Relaxed structures: HfO2

In HfO2, one Hf atom in 16 was replaced by Fe, Te or Re. All runs used one cell of 48 atoms, in which the atoms and the lattice relaxed.

HfO2 (P42/nmc), relaxed in r2SCANh (our DFT code):
{"group": "P4_2/nmc", "origin": 2, "cell": {"a": 3.571, "c": 5.185}, "sites": [["Hf", "2a", 0.25, 0.75, 0.25], ["O", "4d", 0.25, 0.25, 0.0524]]}

Fe substituting for Hf in HfO2 (P42/nmc), 1 in 16, spin-polarized, relaxed in HSE06 (our DFT code):
{"group": "I-42m", "cell": {"a": 10.12, "c": 10.472}, "sites": [["Fe", "2a", 0, 0, 0], ["Hf", "2b", 0, 0, 0.5], ["Hf", "4c", 0, 0.5, 0], ["Hf", "8i", 0.2408, 0.2408, 0.003], ["Hf", "16j", 0.0094, 0.2519, 0.2612], ["O", "8i", 0.1107, 0.1107, 0.9191], ["O", "8i", 0.1116, 0.1116, 0.6637], ["O", "8i", 0.1302, 0.1302, 0.4121], ["O", "8i", 0.1474, 0.1474, 0.1645], ["O", "16j", 0.1111, 0.3658, 0.5987], ["O", "16j", 0.1192, 0.3599, 0.8516]]}

Fe substituting for Hf in HfO2 (P42/nmc), 1 in 16, spin-polarized, relaxed in PBEsol (our DFT code):
{"group": "I-42m", "cell": {"a": 10.091, "c": 10.399}, "sites": [["Fe", "2a", 0, 0, 0], ["Hf", "2b", 0, 0, 0.5], ["Hf", "4c", 0, 0.5, 0], ["Hf", "8i", 0.2422, 0.2422, 0.0034], ["Hf", "16j", 0.0087, 0.2522, 0.2589], ["O", "8i", 0.1112, 0.1112, 0.9176], ["O", "8i", 0.1152, 0.1152, 0.6623], ["O", "8i", 0.1288, 0.1288, 0.4105], ["O", "8i", 0.1463, 0.1463, 0.1627], ["O", "16j", 0.1122, 0.3686, 0.601], ["O", "16j", 0.122, 0.3599, 0.8531]]}

Fe substituting for Hf in HfO2 (P42/nmc), 1 in 16, spin-polarized, relaxed in r2SCAN (our DFT code):
{"group": "I-42m", "cell": {"a": 10.118, "c": 10.48}, "sites": [["Fe", "2a", 0, 0, 0], ["Hf", "2b", 0, 0, 0.5], ["Hf", "4c", 0, 0.5, 0], ["Hf", "8i", 0.2411, 0.2411, 0.0029], ["Hf", "16j", 0.009, 0.2518, 0.2604], ["O", "8i", 0.1111, 0.1111, 0.9184], ["O", "8i", 0.1121, 0.1121, 0.6641], ["O", "8i", 0.13, 0.13, 0.4125], ["O", "8i", 0.1468, 0.1468, 0.1642], ["O", "16j", 0.1115, 0.3661, 0.5983], ["O", "16j", 0.1197, 0.3601, 0.851]]}

Fe substituting for Hf in HfO2 (P42/nmc), 1 in 16, spin-polarized, relaxed in r2SCAN+rVV10 (our DFT code):
{"group": "I-42m", "cell": {"a": 10.094, "c": 10.413}, "sites": [["Fe", "2a", 0, 0, 0], ["Hf", "2b", 0, 0, 0.5], ["Hf", "4c", 0, 0.5, 0], ["Hf", "8i", 0.2421, 0.2421, 0.0031], ["Hf", "16j", 0.0085, 0.2519, 0.2588], ["O", "8i", 0.1113, 0.1113, 0.917], ["O", "8i", 0.1148, 0.1148, 0.6626], ["O", "8i", 0.129, 0.129, 0.4109], ["O", "8i", 0.1458, 0.1458, 0.1627], ["O", "16j", 0.1123, 0.3681, 0.6002], ["O", "16j", 0.1215, 0.3603, 0.8523]]}

Fe substituting for Hf in HfO2 (P42/nmc), 1 in 16, spin-polarized, relaxed in r2SCANh (our DFT code):
{"group": "I-42m", "cell": {"a": 10.102, "c": 10.447}, "sites": [["Fe", "2a", 0, 0, 0], ["Hf", "2b", 0, 0, 0.5], ["Hf", "4c", 0, 0.5, 0], ["Hf", "8i", 0.2413, 0.2413, 0.003], ["Hf", "16j", 0.009, 0.2519, 0.2601], ["O", "8i", 0.111, 0.111, 0.9182], ["O", "8i", 0.1127, 0.1127, 0.6636], ["O", "8i", 0.1298, 0.1298, 0.4119], ["O", "8i", 0.1466, 0.1466, 0.1638], ["O", "16j", 0.1116, 0.3666, 0.5989], ["O", "16j", 0.1201, 0.3601, 0.8515]]}

Te substituting for Hf in HfO2 (P42/nmc), 1 in 16, relaxed in HSE06 (our DFT code):
{"group": "I-42m", "cell": {"a": 10.142, "c": 10.385}, "sites": [["Hf", "2b", 0, 0, 0.5], ["Hf", "4c", 0, 0.5, 0], ["Hf", "8i", 0.2486, 0.2486, 0.5009], ["Hf", "16j", 0.0008, 0.2508, 0.7492], ["O", "8i", 0.1234, 0.1234, 0.6492], ["O", "8i", 0.1256, 0.1256, 0.4002], ["O", "8i", 0.126, 0.126, 0.1514], ["O", "8i", 0.1293, 0.1293, 0.8957], ["O", "16j", 0.122, 0.3777, 0.3493], ["O", "16j", 0.1253, 0.3735, 0.5991], ["Te", "2a", 0, 0, 0]]}

Te substituting for Hf in HfO2 (P42/nmc), 1 in 16, relaxed in PBEsol (our DFT code):
{"group": "I-42m", "cell": {"a": 10.119, "c": 10.349}, "sites": [["Hf", "2b", 0, 0, 0.5], ["Hf", "4c", 0, 0.5, 0], ["Hf", "8i", 0.2484, 0.2484, 0.5008], ["Hf", "16j", 0.001, 0.2509, 0.7492], ["O", "8i", 0.123, 0.123, 0.6483], ["O", "8i", 0.1257, 0.1257, 0.1509], ["O", "8i", 0.1258, 0.1258, 0.3994], ["O", "8i", 0.1301, 0.1301, 0.8942], ["O", "16j", 0.1213, 0.3782, 0.3499], ["O", "16j", 0.1256, 0.3732, 0.5998], ["Te", "2a", 0, 0, 0]]}

Te substituting for Hf in HfO2 (P42/nmc), 1 in 16, relaxed in r2SCAN (our DFT code):
{"group": "I-42m", "cell": {"a": 10.147, "c": 10.425}, "sites": [["Hf", "2b", 0, 0, 0.5], ["Hf", "4c", 0, 0.5, 0], ["Hf", "8i", 0.2485, 0.2485, 0.501], ["Hf", "16j", 0.0009, 0.2509, 0.7491], ["O", "8i", 0.1234, 0.1234, 0.6505], ["O", "8i", 0.1256, 0.1256, 0.4017], ["O", "8i", 0.1265, 0.1265, 0.1531], ["O", "8i", 0.1296, 0.1296, 0.8965], ["O", "16j", 0.1218, 0.3778, 0.3478], ["O", "16j", 0.1251, 0.3734, 0.5976], ["Te", "2a", 0, 0, 0]]}

Te substituting for Hf in HfO2 (P42/nmc), 1 in 16, relaxed in vdW-DF3-opt1 (Quantum ESPRESSO):
{"group": "I-42m", "cell": {"a": 10.112, "c": 10.362}, "sites": [["Hf", "2b", 0, 0, 0.5], ["Hf", "4c", 0, 0.5, 0], ["Hf", "8i", 0.2482, 0.2482, 0.5009], ["Hf", "16j", 0.0013, 0.251, 0.7491], ["O", "8i", 0.123, 0.123, 0.6491], ["O", "8i", 0.1257, 0.1257, 0.4004], ["O", "8i", 0.1258, 0.1258, 0.1521], ["O", "8i", 0.1308, 0.1308, 0.8944], ["O", "16j", 0.1209, 0.3784, 0.3488], ["O", "16j", 0.1257, 0.3732, 0.5987], ["Te", "2a", 0, 0, 0]]}

Te substituting for Hf in HfO2 (P42/nmc), 1 in 16, relaxed in r2SCAN+rVV10 (our DFT code):
{"group": "I-42m", "cell": {"a": 10.123, "c": 10.37}, "sites": [["Hf", "2b", 0, 0, 0.5], ["Hf", "4c", 0, 0.5, 0], ["Hf", "8i", 0.2485, 0.2485, 0.5009], ["Hf", "16j", 0.0009, 0.2509, 0.7491], ["O", "8i", 0.1232, 0.1232, 0.6492], ["O", "8i", 0.1257, 0.1257, 0.4003], ["O", "8i", 0.1263, 0.1263, 0.1518], ["O", "8i", 0.1297, 0.1297, 0.8953], ["O", "16j", 0.1218, 0.378, 0.3491], ["O", "16j", 0.1253, 0.3733, 0.599], ["Te", "2a", 0, 0, 0]]}

Te substituting for Hf in HfO2 (P42/nmc), 1 in 16, relaxed in r2SCANh (our DFT code):
{"group": "I-42m", "cell": {"a": 10.129, "c": 10.388}, "sites": [["Hf", "2b", 0, 0, 0.5], ["Hf", "4c", 0, 0.5, 0], ["Hf", "8i", 0.2486, 0.2486, 0.5009], ["Hf", "16j", 0.0008, 0.2509, 0.7491], ["O", "8i", 0.1234, 0.1234, 0.6499], ["O", "8i", 0.1256, 0.1256, 0.401], ["O", "8i", 0.1264, 0.1264, 0.1523], ["O", "8i", 0.1294, 0.1294, 0.8961], ["O", "16j", 0.122, 0.3778, 0.3486], ["O", "16j", 0.1251, 0.3734, 0.5984], ["Te", "2a", 0, 0, 0]]}

Re substituting for Hf in HfO2 (P42/nmc), 1 in 16, spin-polarized, relaxed in HSE06 (our DFT code):
{"group": "I-42m", "cell": {"a": 10.1, "c": 10.288}, "sites": [["Hf", "2b", 0, 0, 0.5], ["Hf", "4c", 0, 0.5, 0], ["Hf", "8i", 0.2487, 0.2487, 0.9996], ["Hf", "16j", 0.0011, 0.2485, 0.2498], ["O", "8i", 0.119, 0.119, 0.8984], ["O", "8i", 0.1227, 0.1227, 0.3967], ["O", "8i", 0.1285, 0.1285, 0.6481], ["O", "8i", 0.1294, 0.1294, 0.1435], ["O", "16j", 0.1213, 0.3767, 0.6016], ["O", "16j", 0.1298, 0.368, 0.8508], ["Re", "2a", 0, 0, 0]]}

Re substituting for Hf in HfO2 (P42/nmc), 1 in 16, spin-polarized, relaxed in PBEsol (our DFT code):
{"group": "I-42m", "cell": {"a": 10.075, "c": 10.252}, "sites": [["Hf", "2b", 0, 0, 0.5], ["Hf", "4c", 0, 0.5, 0], ["Hf", "8i", 0.2489, 0.2489, 0.9993], ["Hf", "16j", 0.0009, 0.2484, 0.2495], ["O", "8i", 0.1193, 0.1193, 0.8974], ["O", "8i", 0.1224, 0.1224, 0.3959], ["O", "8i", 0.1286, 0.1286, 0.1422], ["O", "8i", 0.1292, 0.1292, 0.6473], ["O", "16j", 0.1215, 0.377, 0.602], ["O", "16j", 0.1303, 0.368, 0.8511], ["Re", "2a", 0, 0, 0]]}

Re substituting for Hf in HfO2 (P42/nmc), 1 in 16, spin-polarized, relaxed in r2SCAN (our DFT code):
{"group": "I-42m", "cell": {"a": 10.104, "c": 10.336}, "sites": [["Hf", "2b", 0, 0, 0.5], ["Hf", "4c", 0, 0.5, 0], ["Hf", "8i", 0.2483, 0.2483, 0.9999], ["Hf", "16j", 0.0017, 0.2487, 0.2507], ["O", "8i", 0.1191, 0.1191, 0.9003], ["O", "8i", 0.1236, 0.1236, 0.3993], ["O", "8i", 0.127, 0.127, 0.6503], ["O", "8i", 0.1307, 0.1307, 0.1464], ["O", "16j", 0.1206, 0.3754, 0.5997], ["O", "16j", 0.1286, 0.3678, 0.8491], ["Re", "2a", 0, 0, 0]]}

Re substituting for Hf in HfO2 (P42/nmc), 1 in 16, spin-polarized, relaxed in r2SCAN+rVV10 (our DFT code):
{"group": "I-42m", "cell": {"a": 10.081, "c": 10.279}, "sites": [["Hf", "2b", 0, 0, 0.5], ["Hf", "4c", 0, 0.5, 0], ["Hf", "8i", 0.2488, 0.2488, 0.9998], ["Hf", "16j", 0.0012, 0.2487, 0.25], ["O", "8i", 0.1193, 0.1193, 0.8988], ["O", "8i", 0.1229, 0.1229, 0.3974], ["O", "8i", 0.1284, 0.1284, 0.6487], ["O", "8i", 0.13, 0.13, 0.1445], ["O", "16j", 0.121, 0.3764, 0.6013], ["O", "16j", 0.1296, 0.3679, 0.8505], ["Re", "2a", 0, 0, 0]]}

Re substituting for Hf in HfO2 (P42/nmc), 1 in 16, spin-polarized, relaxed in r2SCANh (our DFT code):
{"group": "I-42m", "cell": {"a": 10.087, "c": 10.298}, "sites": [["Hf", "2b", 0, 0, 0.5], ["Hf", "4c", 0, 0.5, 0], ["Hf", "8i", 0.2486, 0.2486, 0.9998], ["Hf", "16j", 0.0014, 0.2487, 0.2503], ["O", "8i", 0.1191, 0.1191, 0.8995], ["O", "8i", 0.1232, 0.1232, 0.3982], ["O", "8i", 0.1277, 0.1277, 0.6494], ["O", "8i", 0.1303, 0.1303, 0.1454], ["O", "16j", 0.1208, 0.3759, 0.6006], ["O", "16j", 0.1291, 0.3679, 0.8499], ["Re", "2a", 0, 0, 0]]}
